Trigonal Pt2Co3 from first principles

This crystal was derived from Pt2Cu3 (R-3m) by replacing Cu by Co.

How was it computed?
We optimised the atoms and lattice with plane-wave PBEsol in our DFT code, keeping the symmetry. We then ran MS1 (VASP) on the result. For comparison we relaxed it with the hybrid HSE06 (our DFT code) and the machine-learned potential MACE-MPA-0.

Computing times, on virtual CPUs of a shared AMD EPYC server
Method | k-points | One run
PBEsol (our DFT code) | 15×15×15 | 2.7 min on 1 CPU
MS1 (VASP) | 15×15×15 | not given
r2SCAN (our DFT code) | 15×15×15 | 1.7 min on 2 CPUs
HSE06 (our DFT code) | 12×12×12 | 3 min on 16 CPUs
HISS (our DFT code) | 12×12×12 | 1.7 min on 16 CPUs
MACE-MPA-0 | n/a | under 1 s on 1 CPU
PBEsol+DMFT (w2dynamics) | 14×14×14 | not given
One run is the wall time to compute the 5-atom cell from scratch, at fixed geometry with those k-points, plus any analysis of its bands, orbitals and charges, which differs between methods. DMFT's k-points and times are for primitive cells, which can have fewer atoms, and one run covers its bands and all the iterations of its loop.

HSE06 tends to make a metal's bands too wide and its moments too large, so a GGA is often nearer to measurement. MS1 is a meta-GGA “made simple”, with one fitted parameter. The density of states is a broadened average over interpolated bands, and can be 20% or more from the value at the Fermi level itself. The spins were started parallel, and another order may lie lower.

Where are the atoms?
The crystal is trigonal (R-3m). Its primitive cell in fractional coordinates:
a, b, c = 2.641, 2.641, 10.574 Å; α, β, γ = 97.17°, 90°, 120°
Co 0 0 0
Co 0.8037 0.6075 0.4112
Co 0.1963 0.3925 0.5888
Pt 0.5988 0.1976 0.7964
Pt 0.4012 0.8024 0.2036

What is known of its stability?
At 0 K, PBEsol finds no imaginary vibration at the zone centre.

What does the calculation predict?
Property | PBEsol | HSE06 | MACE-MPA-0 | MS1
Formation energy (eV/atom) | 0.013 | −0.255 | −0.014 | n/a
Spin moment per atom (μB) | 1.18 | 1.37 | n/a | 1.20
Volume per atom (Å³) | 12.64 | 13.69 | 13.26 | n/a
Bulk modulus (GPa) | 252 | n/a | 226 | n/a
Density of states at E_F (states/eV per atom) | 0.97 | 0.52 | n/a | 0.79
Shear modulus (GPa) | 123 | n/a | 107 | n/a
Debye temperature from elasticity (K) | 410 | n/a | 385 | n/a

It has no band gap in PBEsol, and the states at the Fermi level are mainly Co d and Pt d. It has none in HSE06 or HISS either. The force field EAM disagrees on the shear modulus, giving 62 GPa. The hybrid HISS in our DFT code disagrees on the density of states at E_F, giving 0.26 states/eV per atom. Dynamical mean-field theory (PBEsol+DMFT in w2dynamics; U = 7.3 eV and J = 0.88 eV on Co d) describes the paramagnet at 600 K. Such results depend on U and J. The paramagnet is a metal whose quasiparticles are damped, so its mass enhancement is rough. It has a mass enhancement of 2.8 and unscreened d moments of up to 1.3 μB.